Computed properties of Al5Ga3Ge4O20 (P1)

Al5Ga3Ge4O20 was built from Ga2GeO5 (Pnnm) by replacing 62.5% of the Ga by Al in an ordered pattern.

VASP relaxed the cell in r2SCAN, with PBE PAW potentials (O, Al, Ga_d, Ge_d), a 520 eV cutoff, Gaussian smearing of 0.02 eV. That geometry also served for the hybrid HSE06 (VASP).

Computing times, on virtual CPUs of a shared Intel Xeon server
Method | k-points | One run
r2SCAN (VASP) | 3×3×4 | 4.1 min on 16 CPUs
LAK (VASP) | 3×3×4 | 7.1 min on 12 CPUs
OFR2 (VASP) | 3×3×4 | 4.1 min on 12 CPUs
HSE06 (VASP) | 2×2×2 | 16 min on 16 CPUs
One run is the wall time to compute the 32-atom cell from scratch, at fixed geometry with those k-points, plus any analysis of its bands, orbitals and charges, which differs between methods.

Optical values are for the mean permittivity over polarisations, from direct transitions, broadened by 0.1 eV or more, and lack excitons, local fields and phonons. They have a k-mesh of their own (4×4×6), which can leave them a few per cent off. For HSE06 they come from the transitions of r2SCAN, all moved by the difference between the direct gaps, which can jump by a few tenths of an eV where that gap changes its k-point or its bands. The onset of absorption is not the band gap. In tests on known crystals, it was typically 23% too low in PBEsol and 8% too low in r2SCAN, but 9% too high with the hybrid HSE06.

The crystal is triclinic (P1). Its primitive cell in extended XYZ format, in Å:
32
Lattice="7.9975 -0.0049 -0.0032 -0.005 8.1296 0.0027 -0.0023 0.0019 5.7529" pbc="T T T"
O 0.554 1.095 0.056
O 7.383 6.981 0.059
O 4.598 2.916 2.929
O 3.452 5.221 2.932
O 0.751 4.899 5.641
O 7.169 3.294 0.056
O 4.778 7.355 2.924
O 3.225 0.78 2.775
O 3.449 5.172 5.704
O 4.523 2.935 5.718
O 7.444 6.998 2.844
O 0.538 1.114 2.83
O 1.825 7.079 1.448
O 6.135 1.022 4.318
O 6.15 0.991 1.45
O 1.884 7.156 4.312
O 5.844 5.095 1.443
O 2.229 3.037 4.28
O 2.161 3.112 1.476
O 5.829 5.064 4.33
Al 7.966 8.105 1.413
Al 4.003 4.053 4.278
Al 6.952 5.185 0.005
Al 5.026 1.117 2.879
Al 2.975 7.015 2.869
Ga 7.972 8.111 4.354
Ga 4.014 4.07 1.483
Ga 1.036 2.944 5.737
Ge 1.972 6.131 5.732
Ge 6.017 1.997 0.015
Ge 5.941 6.068 2.895
Ge 2.037 2.038 2.851

Method | Band gap (eV) | Formation energy (eV/atom) | Volume per atom (Å³) | Onset of strong absorption (10 per μm), in eV
r2SCAN | 3.94 | −2.492 | 11.69 | 5.66
HSE06 | 5.17 | n/a | n/a | 6.59

In r2SCAN the gap is direct; the valence edge is mainly O p.

At 0 K, the machine-learned potential MACE-MPA-0 finds no imaginary vibration in a supercell of 64 atoms.